Relaxed structures: Mg2CdZnO4

A uniaxial stress strained Mg2CdZnO4 along [100]. Positive strain is tensile. Indices refer to the conventional cell of the ordered crystal (Pm). The atoms and the rest of the lattice relaxed, so that the only stress is the imposed one.

Mg2CdZnO4 (Pm), relaxed in PBEsol+D3 (SIESTA):
{"group": "Pm", "cell": {"a": 5.28, "b": 3.341, "c": 5.833, "beta": 90.46}, "sites": [["Cd", "1b", 0.5021, 0.5, 0.6596], ["Mg", "1a", 0.0008, 0, 0.8383], ["Mg", "1a", 0.5038, 0, 0.1715], ["O", "1a", 0.1249, 0, 0.1686], ["O", "1a", 0.6305, 0, 0.8612], ["O", "1b", 0.0834, 0.5, 0.6639], ["O", "1b", 0.629, 0.5, 0.3094], ["Zn", "1b", 0.0044, 0.5, 0.3277]]}

Mg2CdZnO4 (Pm), -0.8% uniaxial strain along [100], relaxed in PBEsol (VASP):
{"group": "Pm", "cell": {"a": 5.277, "b": 3.338, "c": 5.833, "beta": 90.42}, "sites": [["Cd", "1b", 0.5021, 0.5, 0.6601], ["Mg", "1a", 0.0003, 0, 0.8382], ["Mg", "1a", 0.5039, 0, 0.1711], ["O", "1a", 0.1259, 0, 0.1668], ["O", "1a", 0.6317, 0, 0.8624], ["O", "1b", 0.0824, 0.5, 0.665], ["O", "1b", 0.628, 0.5, 0.3088], ["Zn", "1b", 0.0044, 0.5, 0.3276]]}

Mg2CdZnO4 (Pm), -0.8% uniaxial strain along [100], relaxed in PBEsol+D3 (SIESTA):
{"group": "Pm", "cell": {"a": 5.239, "b": 3.351, "c": 5.85, "beta": 90.44}, "sites": [["Cd", "1b", 0.5046, 0.5, 0.6592], ["Mg", "1a", 0.0021, 0, 0.8385], ["Mg", "1a", 0.5046, 0, 0.1716], ["O", "1a", 0.1234, 0, 0.1689], ["O", "1a", 0.6288, 0, 0.8611], ["O", "1b", 0.082, 0.5, 0.664], ["O", "1b", 0.6275, 0.5, 0.3089], ["Zn", "1b", 0.0057, 0.5, 0.3279]]}

Mg2CdZnO4 (Pm), +0.8% uniaxial strain along [100], relaxed in PBEsol (VASP):
{"group": "Pm", "cell": {"a": 5.362, "b": 3.321, "c": 5.799, "beta": 90.41}, "sites": [["Cd", "1b", 0.4974, 0.5, 0.6608], ["Mg", "1a", 0.5024, 0, 0.1708], ["Mg", "1a", 0.9978, 0, 0.8382], ["O", "1a", 0.1288, 0, 0.1664], ["O", "1a", 0.6349, 0, 0.862], ["O", "1b", 0.0851, 0.5, 0.6651], ["O", "1b", 0.6307, 0.5, 0.3094], ["Zn", "1b", 0.0018, 0.5, 0.3273]]}

Mg2CdZnO4 (Pm), +0.8% uniaxial strain along [100], relaxed in PBEsol+D3 (SIESTA):
{"group": "Pm", "cell": {"a": 5.324, "b": 3.331, "c": 5.814, "beta": 90.44}, "sites": [["Cd", "1b", 0.4996, 0.5, 0.6601], ["Mg", "1a", 0.5028, 0, 0.1715], ["Mg", "1a", 0.9995, 0, 0.838], ["O", "1a", 0.1264, 0, 0.1683], ["O", "1a", 0.6324, 0, 0.8612], ["O", "1b", 0.0849, 0.5, 0.6637], ["O", "1b", 0.6304, 0.5, 0.3099], ["Zn", "1b", 0.0027, 0.5, 0.3275]]}

Mg2CdZnO4 (Pm), +1.6% uniaxial strain along [100], relaxed in PBEsol (VASP):
{"group": "Pm", "cell": {"a": 5.405, "b": 3.313, "c": 5.781, "beta": 90.41}, "sites": [["Cd", "1b", 0.4951, 0.5, 0.6612], ["Mg", "1a", 0.5019, 0, 0.1707], ["Mg", "1a", 0.9967, 0, 0.8381], ["O", "1a", 0.1301, 0, 0.1663], ["O", "1a", 0.6363, 0, 0.8617], ["O", "1b", 0.0863, 0.5, 0.6651], ["O", "1b", 0.6319, 0.5, 0.3097], ["Zn", "1b", 0.0006, 0.5, 0.3271]]}

Mg2CdZnO4 (Pm), +1.6% uniaxial strain along [100], relaxed in PBEsol+D3 (SIESTA):
{"group": "Pm", "cell": {"a": 5.366, "b": 3.322, "c": 5.796, "beta": 90.44}, "sites": [["Cd", "1b", 0.4974, 0.5, 0.6606], ["Mg", "1a", 0.502, 0, 0.1714], ["Mg", "1a", 0.9983, 0, 0.8377], ["O", "1a", 0.1278, 0, 0.1679], ["O", "1a", 0.634, 0, 0.8611], ["O", "1b", 0.0863, 0.5, 0.6636], ["O", "1b", 0.6316, 0.5, 0.3103], ["Zn", "1b", 0.0013, 0.5, 0.3272]]}

Mg2CdZnO4 (Pm), +1.6% uniaxial strain along [100], other dimensions held, relaxed in PBEsol (VASP):
{"group": "Pm", "cell": {"a": 5.405, "b": 3.329, "c": 5.816, "beta": 90.42}, "sites": [["Cd", "1b", 0.4966, 0.5, 0.661], ["Mg", "1a", 0.5022, 0, 0.1705], ["Mg", "1a", 0.997, 0, 0.838], ["O", "1a", 0.1292, 0, 0.1664], ["O", "1a", 0.6355, 0, 0.8617], ["O", "1b", 0.0862, 0.5, 0.665], ["O", "1b", 0.6311, 0.5, 0.3098], ["Zn", "1b", 0.001, 0.5, 0.3275]]}

Mg2CdZnO4 (Pm), +1.6% uniaxial strain along [100], other dimensions held, relaxed in PBEsol+D3 (SIESTA):
{"group": "Pm", "cell": {"a": 5.366, "b": 3.34, "c": 5.833, "beta": 90.46}, "sites": [["Cd", "1b", 0.4991, 0.5, 0.6602], ["Mg", "1a", 0.5025, 0, 0.171], ["Mg", "1a", 0.9987, 0, 0.838], ["O", "1a", 0.1268, 0, 0.1683], ["O", "1a", 0.6329, 0, 0.8608], ["O", "1b", 0.0861, 0.5, 0.6638], ["O", "1b", 0.6309, 0.5, 0.3101], ["Zn", "1b", 0.0018, 0.5, 0.3277]]}
